Relaxed structures: Mg3ZnO4

The amount of N in Mg3ZnO4 was varied, by putting it in place of one O atom (next to 4 Mg and 2 Zn) in cells of 64, 32 and 16 atoms. In each cell the atoms and the lattice relaxed.

Mg3ZnO4 (Pm-3m), relaxed in LAK (VASP):
{"group": "Pm-3m", "cell": {"a": 4.243}, "sites": [["Mg", "3c", 0, 0.5, 0.5], ["O", "1b", 0.5, 0.5, 0.5], ["O", "3d", 0, 0, 0.5], ["Zn", "1a", 0, 0, 0]]}

N substituting for O (next to 4 Mg and 2 Zn) in Mg3ZnO4 (Pm-3m), 3.12% N, spin-polarized, relaxed in PBE (VASP):
{"group": "P4/mmm", "cell": {"a": 8.564, "c": 8.512}, "sites": [["Mg", "4l", 0, 0.2494, 0], ["Mg", "4m", 0, 0.2497, 0.5], ["Mg", "4n", 0.2508, 0.5, 0], ["Mg", "4o", 0.2502, 0.5, 0.5], ["Mg", "8r", 0.2506, 0.2506, 0.2496], ["N", "1a", 0, 0, 0], ["O", "1b", 0, 0, 0.5], ["O", "1c", 0.5, 0.5, 0], ["O", "1d", 0.5, 0.5, 0.5], ["O", "2e", 0, 0.5, 0.5], ["O", "2f", 0, 0.5, 0], ["O", "4j", 0.2529, 0.2529, 0], ["O", "4k", 0.25, 0.25, 0.5], ["O", "8s", 0, 0.2507, 0.2513], ["O", "8t", 0.2497, 0.5, 0.2507], ["Zn", "2g", 0, 0, 0.243], ["Zn", "2h", 0.5, 0.5, 0.2498], ["Zn", "4i", 0, 0.5, 0.25]]}

N substituting for O (next to 4 Mg and 2 Zn) in Mg3ZnO4 (Pm-3m), 6.25% N, spin-polarized, relaxed in PBE (VASP):
{"group": "I4/mmm", "cell": {"a": 8.587, "c": 8.477}, "sites": [["Mg", "8f", 0.25, 0.25, 0.25], ["Mg", "8i", 0, 0.2489, 0], ["Mg", "8j", 0, 0.2489, 0.5], ["N", "2a", 0, 0, 0], ["O", "2b", 0, 0, 0.5], ["O", "4c", 0, 0.5, 0], ["O", "8h", 0.2471, 0.2471, 0.5], ["O", "16n", 0, 0.2513, 0.2508], ["Zn", "4d", 0, 0.5, 0.25], ["Zn", "4e", 0, 0, 0.2425]]}

N substituting for O (next to 4 Mg and 2 Zn) in Mg3ZnO4 (Pm-3m), 12.5% N, spin-polarized, relaxed in PBE (VASP):
{"group": "I4/mmm", "cell": {"a": 6.098, "c": 8.44}, "sites": [["Mg", "4d", 0, 0.5, 0.25], ["Mg", "8h", 0.2495, 0.2495, 0.5], ["N", "2a", 0, 0, 0], ["O", "2b", 0, 0, 0.5], ["O", "4c", 0, 0.5, 0], ["O", "8f", 0.25, 0.25, 0.25], ["Zn", "4e", 0, 0, 0.2432]]}

N substituting for O (next to 4 Mg and 2 Zn) in Mg3ZnO4 (Pm-3m), 12.5% N, spin-polarized, relaxed in LDA (GPAW):
{"group": "I4/mmm", "cell": {"a": 5.957, "c": 8.243}, "sites": [["Mg", "4d", 0, 0.5, 0.25], ["Mg", "8h", 0.2496, 0.2496, 0], ["N", "2b", 0, 0, 0.5], ["O", "2a", 0, 0, 0], ["O", "4c", 0, 0.5, 0], ["O", "8f", 0.25, 0.25, 0.25], ["Zn", "4e", 0, 0, 0.2575]]}

N substituting for O (next to 4 Mg and 2 Zn) in Mg3ZnO4 (Pm-3m), 12.5% N, spin-polarized, relaxed in LAK (VASP):
{"group": "I4/mmm", "cell": {"a": 6.046, "c": 8.39}, "sites": [["Mg", "4d", 0, 0.5, 0.25], ["Mg", "8h", 0.2497, 0.2497, 0.5], ["N", "2a", 0, 0, 0], ["O", "2b", 0, 0, 0.5], ["O", "4c", 0, 0.5, 0], ["O", "8f", 0.25, 0.25, 0.25], ["Zn", "4e", 0, 0, 0.2449]]}
